Relaxed structures: Sc6InGa

One point defect at a time was put into Sc6InGa: Sc vacancy (next to 4 In and 8 Sc); Ga vacancy. The perfect cell has 32 atoms. Its lattice was held, and the atoms relaxed.

Sc6InGa (P4/mmm), relaxed in r2SCAN+SOC:
{"group": "P4/mmm", "cell": {"a": 4.456, "c": 8.883}, "sites": [["Ga", "1d", 0.5, 0.5, 0.5], ["In", "1c", 0.5, 0.5, 0], ["Sc", "1a", 0, 0, 0], ["Sc", "1b", 0, 0, 0.5], ["Sc", "4i", 0, 0.5, 0.2611]]}

A neutral Sc vacancy (next to 4 In and 8 Sc) in Sc6InGa (P4/mmm), 32-atom cell, relaxed in r2SCAN:
{"group": "I4/mmm", "cell": {"a": 8.914, "c": 17.77}, "sites": [["Ga", "8f", 0.25, 0.25, 0.25], ["In", "8h", 0.2467, 0.2467, 0.5], ["Sc", "2b", 0, 0, 0.5], ["Sc", "4c", 0, 0.5, 0], ["Sc", "4d", 0, 0.5, 0.25], ["Sc", "4e", 0, 0, 0.2492], ["Sc", "16n", 0, 0.2456, 0.1253], ["Sc", "16n", 0, 0.252, 0.3705]]}

A neutral Sc vacancy (next to 4 In and 8 Sc) in Sc6InGa (P4/mmm), 32-atom cell, relaxed in PBEsol:
{"group": "I4/mmm", "cell": {"a": 8.79, "c": 17.552}, "sites": [["Ga", "8f", 0.25, 0.25, 0.25], ["In", "8h", 0.2478, 0.2478, 0.5], ["Sc", "2b", 0, 0, 0.5], ["Sc", "4c", 0, 0.5, 0], ["Sc", "4d", 0, 0.5, 0.25], ["Sc", "4e", 0, 0, 0.2496], ["Sc", "16n", 0, 0.2462, 0.126], ["Sc", "16n", 0, 0.252, 0.3709]]}

A neutral Sc vacancy (next to 4 In and 8 Sc) in Sc6InGa (P4/mmm), 32-atom cell, relaxed in r2SCAN+SOC:
{"group": "I4/mmm", "cell": {"a": 8.912, "c": 17.766}, "sites": [["Ga", "8f", 0.25, 0.25, 0.25], ["In", "8h", 0.2466, 0.2466, 0.5], ["Sc", "2b", 0, 0, 0.5], ["Sc", "4c", 0, 0.5, 0], ["Sc", "4d", 0, 0.5, 0.25], ["Sc", "4e", 0, 0, 0.2492], ["Sc", "16n", 0, 0.2456, 0.1252], ["Sc", "16n", 0, 0.252, 0.3706]]}

A neutral Ga vacancy in Sc6InGa (P4/mmm), 32-atom cell, relaxed in r2SCAN:
{"group": "I4/mmm", "cell": {"a": 8.914, "c": 17.77}, "sites": [["Ga", "2a", 0, 0, 0], ["Ga", "4c", 0, 0.5, 0], ["In", "4d", 0, 0.5, 0.25], ["In", "4e", 0, 0, 0.256], ["Sc", "8f", 0.25, 0.25, 0.25], ["Sc", "8h", 0.2305, 0.2305, 0], ["Sc", "16n", 0, 0.2522, 0.1236], ["Sc", "16n", 0, 0.2534, 0.3851]]}

A neutral Ga vacancy in Sc6InGa (P4/mmm), 32-atom cell, relaxed in PBEsol:
{"group": "I4/mmm", "cell": {"a": 8.79, "c": 17.552}, "sites": [["Ga", "2b", 0, 0, 0.5], ["Ga", "4c", 0, 0.5, 0], ["In", "4d", 0, 0.5, 0.25], ["In", "4e", 0, 0, 0.2454], ["Sc", "8f", 0.25, 0.25, 0.25], ["Sc", "8h", 0.2342, 0.2342, 0.5], ["Sc", "16n", 0, 0.2522, 0.3774], ["Sc", "16n", 0, 0.2536, 0.117]]}

A neutral Ga vacancy in Sc6InGa (P4/mmm), 32-atom cell, relaxed in r2SCAN+SOC:
{"group": "I4/mmm", "cell": {"a": 8.912, "c": 17.766}, "sites": [["Ga", "2a", 0, 0, 0], ["Ga", "4c", 0, 0.5, 0], ["In", "4d", 0, 0.5, 0.25], ["In", "4e", 0, 0, 0.2563], ["Sc", "8f", 0.25, 0.25, 0.25], ["Sc", "8h", 0.2299, 0.2299, 0], ["Sc", "16n", 0, 0.2522, 0.1239], ["Sc", "16n", 0, 0.253, 0.3857]]}
